HfZrSO (P3m1)

This crystal was modelled from Zr2SO (P-6m2; itself made from TiS by substitution) by making a 1 + 1 superlattice of Zr and Hf (0001) planes.

Method
The geometry is from PBEsol (Quantum ESPRESSO, 45 Ry cutoff) under symmetry constraints. Values from the machine-learned potential MACE-MPA-0+D3(BJ), r2SCAN (VASP) and optB88-vdW (VASP) follow a separate relaxation.

Computing times, on virtual CPUs of a shared server
Method | k-points | One run
PBEsol (Quantum ESPRESSO) | 10×10×4 | 48 s on 2 CPUs
optB88-vdW (VASP) | 10×10×4 | not given
r2SCAN (VASP) | 10×10×4 | not given
HSE06 (VASP) | 6×6×3 | not given
MACE-MPA-0+D3(BJ) | n/a | under 1 s on 1 CPU
One run is the wall time to compute the 4-atom cell from scratch, at fixed geometry with those k-points, plus any analysis of its bands, orbitals and charges, which differs between methods.

The formation energy's elemental references include the S8 molecule.

Structure
Trigonal, P3m1 (No. 156), with a = 3.180 Å, c = 6.540 Å
O 1c (2/3, 1/3, 0.504)
S 1c (2/3, 1/3, 0.997)
Hf 1a (0, 0, 0.732)
Zr 1a (0, 0, 0.267)

Hf has 3 O at 2.36 and 3 S at 2.53 Å; Zr has 3 O at 2.41 and 3 S at 2.55 Å.

Properties
Method | Formation energy (eV/atom) | Volume per atom (Å³)
PBEsol | −1.988 | 14.32
MACE-MPA-0+D3(BJ) | −1.900 | 14.70
r2SCAN | −2.063 | 14.66
optB88-vdW | −2.079 | 14.83

It has no band gap in PBEsol.

Stability
At 0 K, MACE-MPA-0+D3(BJ) finds it unstable against strain.